Relaxed structures: CrNb2CN2

Biaxial strain was applied to CrNb2CN2 in the (010) plane. Positive strain is tensile. Indices refer to the conventional cell of the ordered crystal (Immm). The atoms and the rest of the lattice relaxed, so that the only stress is the imposed one.

CrNb2CN2 (Immm), spin-polarized, relaxed in r2SCAN:
{"group": "Immm", "cell": {"a": 3.087, "b": 4.334, "c": 9.327}, "sites": [["C", "2c", 0, 0, 0.5], ["Cr", "2b", 0, 0.5, 0.5], ["N", "4i", 0, 0, 0.156], ["Nb", "4j", 0, 0.5, 0.16]]}

CrNb2CN2 (Immm), spin-polarized, relaxed in r2SCAN+rVV10:
{"group": "Immm", "cell": {"a": 3.081, "b": 4.326, "c": 9.301}, "sites": [["C", "2c", 0, 0, 0.5], ["Cr", "2b", 0, 0.5, 0.5], ["N", "4i", 0, 0, 0.1557], ["Nb", "4j", 0, 0.5, 0.1605]]}

CrNb2CN2 (Immm), spin-polarized, relaxed in HSE06:
{"group": "Immm", "cell": {"a": 3.063, "b": 4.315, "c": 9.287}, "sites": [["C", "2c", 0, 0, 0.5], ["Cr", "2b", 0, 0.5, 0.5], ["N", "4i", 0, 0, 0.1546], ["Nb", "4j", 0, 0.5, 0.162]]}

CrNb2CN2 (Immm), -3% biaxial strain in the (010) plane, spin-polarized, relaxed in r2SCAN:
{"group": "Immm", "cell": {"a": 2.994, "b": 4.393, "c": 9.047}, "sites": [["C", "2c", 0, 0, 0.5], ["Cr", "2b", 0, 0.5, 0.5], ["N", "4i", 0, 0, 0.1548], ["Nb", "4j", 0, 0.5, 0.163]]}

CrNb2CN2 (Immm), -3% biaxial strain in the (010) plane, spin-polarized, relaxed in PBEsol:
{"group": "Immm", "cell": {"a": 2.974, "b": 4.34, "c": 8.911}, "sites": [["C", "2c", 0, 0, 0.5], ["Cr", "2b", 0, 0.5, 0.5], ["N", "4i", 0, 0, 0.1539], ["Nb", "4j", 0, 0.5, 0.1644]]}

CrNb2CN2 (Immm), -3% biaxial strain in the (010) plane, spin-polarized, relaxed in HSE06:
{"group": "Immm", "cell": {"a": 2.973, "b": 4.365, "c": 9.007}, "sites": [["C", "2c", 0, 0, 0.5], ["Cr", "2b", 0, 0.5, 0.5], ["N", "4i", 0, 0, 0.1542], ["Nb", "4j", 0, 0.5, 0.1638]]}

CrNb2CN2 (Immm), -1.5% biaxial strain in the (010) plane, spin-polarized, relaxed in r2SCAN:
{"group": "Immm", "cell": {"a": 3.04, "b": 4.365, "c": 9.187}, "sites": [["C", "2c", 0, 0, 0.5], ["Cr", "2b", 0, 0.5, 0.5], ["N", "4i", 0, 0, 0.1554], ["Nb", "4j", 0, 0.5, 0.1616]]}

CrNb2CN2 (Immm), -1.5% biaxial strain in the (010) plane, spin-polarized, relaxed in PBEsol:
{"group": "Immm", "cell": {"a": 3.02, "b": 4.315, "c": 9.049}, "sites": [["C", "2c", 0, 0, 0.5], ["Cr", "2b", 0, 0.5, 0.5], ["N", "4i", 0, 0, 0.1547], ["Nb", "4j", 0, 0.5, 0.1628]]}

CrNb2CN2 (Immm), -1.5% biaxial strain in the (010) plane, spin-polarized, relaxed in HSE06:
{"group": "Immm", "cell": {"a": 3.019, "b": 4.339, "c": 9.146}, "sites": [["C", "2c", 0, 0, 0.5], ["Cr", "2b", 0, 0.5, 0.5], ["N", "4i", 0, 0, 0.1543], ["Nb", "4j", 0, 0.5, 0.163]]}

CrNb2CN2 (Immm), +1.5% biaxial strain in the (010) plane, spin-polarized, relaxed in r2SCAN:
{"group": "Immm", "cell": {"a": 3.133, "b": 4.303, "c": 9.467}, "sites": [["C", "2c", 0, 0, 0.5], ["Cr", "2b", 0, 0.5, 0.5], ["N", "4i", 0, 0, 0.1569], ["Nb", "4j", 0, 0.5, 0.1575]]}

CrNb2CN2 (Immm), +1.5% biaxial strain in the (010) plane, spin-polarized, relaxed in PBEsol:
{"group": "Immm", "cell": {"a": 3.112, "b": 4.26, "c": 9.324}, "sites": [["C", "2c", 0, 0, 0.5], ["Cr", "2b", 0, 0.5, 0.5], ["N", "4i", 0, 0, 0.1567], ["Nb", "4j", 0, 0.5, 0.1586]]}

CrNb2CN2 (Immm), +1.5% biaxial strain in the (010) plane, spin-polarized, relaxed in HSE06:
{"group": "Immm", "cell": {"a": 3.111, "b": 4.287, "c": 9.424}, "sites": [["C", "2c", 0, 0, 0.5], ["Cr", "2b", 0, 0.5, 0.5], ["N", "4i", 0, 0, 0.1548], ["Nb", "4j", 0, 0.5, 0.1608]]}

CrNb2CN2 (Immm), +3% biaxial strain in the (010) plane, spin-polarized, relaxed in r2SCAN:
{"group": "Immm", "cell": {"a": 3.179, "b": 4.273, "c": 9.607}, "sites": [["C", "2c", 0, 0, 0.5], ["Cr", "2b", 0, 0.5, 0.5], ["N", "4i", 0, 0, 0.1587], ["Nb", "4j", 0, 0.5, 0.1538]]}

CrNb2CN2 (Immm), +3% biaxial strain in the (010) plane, spin-polarized, relaxed in PBEsol:
{"group": "Immm", "cell": {"a": 3.158, "b": 4.233, "c": 9.462}, "sites": [["C", "2c", 0, 0, 0.5], ["Cr", "2b", 0, 0.5, 0.5], ["N", "4i", 0, 0, 0.1586], ["Nb", "4j", 0, 0.5, 0.1555]]}

CrNb2CN2 (Immm), +3% biaxial strain in the (010) plane, spin-polarized, relaxed in r2SCAN+rVV10:
{"group": "Immm", "cell": {"a": 3.173, "b": 4.268, "c": 9.581}, "sites": [["C", "2c", 0, 0, 0.5], ["Cr", "2b", 0, 0.5, 0.5], ["N", "4i", 0, 0, 0.1583], ["Nb", "4j", 0, 0.5, 0.1547]]}

CrNb2CN2 (Immm), +3% biaxial strain in the (010) plane, spin-polarized, relaxed in HSE06:
{"group": "Immm", "cell": {"a": 3.157, "b": 4.263, "c": 9.564}, "sites": [["C", "2c", 0, 0, 0.5], ["Cr", "2b", 0, 0.5, 0.5], ["N", "4i", 0, 0, 0.1551], ["Nb", "4j", 0, 0.5, 0.1586]]}

CrNb2CN2 (Immm), +3% biaxial strain in the (010) plane, other dimensions held, spin-polarized, relaxed in r2SCAN:
{"group": "Immm", "cell": {"a": 3.179, "b": 4.334, "c": 9.607}, "sites": [["C", "2c", 0, 0, 0.5], ["Cr", "2b", 0, 0.5, 0.5], ["N", "4i", 0, 0, 0.1585], ["Nb", "4j", 0, 0.5, 0.1543]]}

CrNb2CN2 (Immm), +3% biaxial strain in the (010) plane, other dimensions held, spin-polarized, relaxed in PBEsol:
{"group": "Immm", "cell": {"a": 3.158, "b": 4.289, "c": 9.462}, "sites": [["C", "2c", 0, 0, 0.5], ["Cr", "2b", 0, 0.5, 0.5], ["N", "4i", 0, 0, 0.1581], ["Nb", "4j", 0, 0.5, 0.156]]}

CrNb2CN2 (Immm), +3% biaxial strain in the (010) plane, other dimensions held, spin-polarized, relaxed in HSE06:
{"group": "Immm", "cell": {"a": 3.157, "b": 4.315, "c": 9.564}, "sites": [["C", "2c", 0, 0, 0.5], ["Cr", "2b", 0, 0.5, 0.5], ["N", "4i", 0, 0, 0.156], ["Nb", "4j", 0, 0.5, 0.1585]]}
